Relaxed structures: WVS3Se

In WVS3Se, every V atom was replaced by Nb or Sn. Each began in the structure of WVS3Se, and the atoms and the lattice relaxed within its symmetry.

WNbS3Se (P3m1), held on the lattice of WVS3Se, relaxed in PBE+D3(BJ):
{"group": "P3m1", "cell": {"a": 3.182, "c": 11.976}, "sites": [["Nb", "1b", "1/3", "2/3", 0.2522], ["S", "1b", "1/3", "2/3", 0.6139], ["S", "1c", "2/3", "1/3", 0.1181], ["S", "1c", "2/3", "1/3", 0.3859], ["Se", "1b", "1/3", "2/3", 0.8871], ["W", "1c", "2/3", "1/3", 0.7427]]}
